Crystal record: VCr5Si2 (P-4m2)

VCr5Si2 was modelled from V3Si (Pm-3n) by replacing 83.3% of the V by Cr in an ordered pattern.

How was it computed?
We optimised the atoms and lattice with plane-wave r2SCAN in VASP, keeping the symmetry. For comparison we relaxed it with PBEsol (VASP) and the machine-learned potential SevenNet-0.

Computing times, on virtual CPUs of a shared Intel Xeon server
Method | k-points | One run
r2SCAN (VASP) | 8×8×8 | not given
r2SCAN (GPAW) | 8×8×8 | 2.9 min on 8 CPUs
PBEsol (VASP) | 8×8×8 | not given
SevenNet-0 | n/a | under 1 s on 1 CPU
One run is the wall time to compute the 8-atom cell from scratch, at fixed geometry with those k-points, plus any analysis of its bands, orbitals and charges, which differs between methods.

The properties listed below are for a state with no moment on Cr. The density of states is a broadened average over interpolated bands, and can be 20% or more from the value at the Fermi level itself.

Where are the atoms?
The crystal is tetragonal (P-4m2). Its primitive cell in extended XYZ format, in Å:
8
Lattice="4.5025 0 0 0 4.5063 0 0 0 4.5025" pbc="T T T"
Si 0 4.488 0
Si 2.251 2.271 2.251
Cr 1.115 0.007 2.251
Cr 3.388 0.007 2.251
Cr 0 2.246 1.137
Cr 0 2.246 3.366
Cr 2.251 3.38 0
V 2.251 1.127 0

What is known of its stability?
At 0 K, SevenNet-0 finds no imaginary vibration in a supercell of 64 atoms. Its r2SCAN energy of mixing from V3Si and Cr3Si in the Pm-3n structure is −25 meV/atom.

What does the calculation predict?
Property | Method and value
Formation energy (eV/atom) | r2SCAN gives −0.234, PBEsol gives −0.447, SevenNet-0 gives −0.473
Volume per atom (Å³) | r2SCAN gives 11.42, PBEsol gives 11.32, SevenNet-0 gives 11.73
Bulk modulus (GPa) | SevenNet-0 gives 217
Density of states within 0.4 eV of E_F (states/eV per atom) | r2SCAN gives 0.60, PBEsol gives 0.63

It has no band gap in r2SCAN, and the states at the Fermi level are mainly Cr d.